Relaxed structures: PtCd2Zn

Superlattices of PtCd2Zn and PdCd2Zn were built with (001) interfaces. Each has n planes of Pt and then n of Pd, and n was varied. Indices refer to the conventional cell of the ordered crystal (Pmm2). Each stands free: its atoms and lattice relaxed, so the two kinds of layer share one in-plane lattice. The two pure crystals are given unstrained, in the same structure.

PdPtCd4Zn2 (Pmm2), 2 + 2 superlattice, relaxed in PBE:
{"group": "Pmm2", "cell": {"a": 3.027, "b": 4.638, "c": 20.393}, "sites": [["Cd", "1a", 0, 0, 0.0806], ["Cd", "1a", 0, 0, 0.3302], ["Cd", "1a", 0, 0, 0.581], ["Cd", "1a", 0, 0, 0.8313], ["Cd", "1b", 0, 0.5, 0.1684], ["Cd", "1b", 0, 0.5, 0.4169], ["Cd", "1b", 0, 0.5, 0.6674], ["Cd", "1b", 0, 0.5, 0.9188], ["Pd", "1d", 0.5, 0.5, 0.039], ["Pd", "1d", 0.5, 0.5, 0.2887], ["Pt", "1d", 0.5, 0.5, 0.5375], ["Pt", "1d", 0.5, 0.5, 0.7878], ["Zn", "1c", 0.5, 0, 0.2128], ["Zn", "1c", 0.5, 0, 0.4628], ["Zn", "1c", 0.5, 0, 0.7133], ["Zn", "1c", 0.5, 0, 0.9635]]}
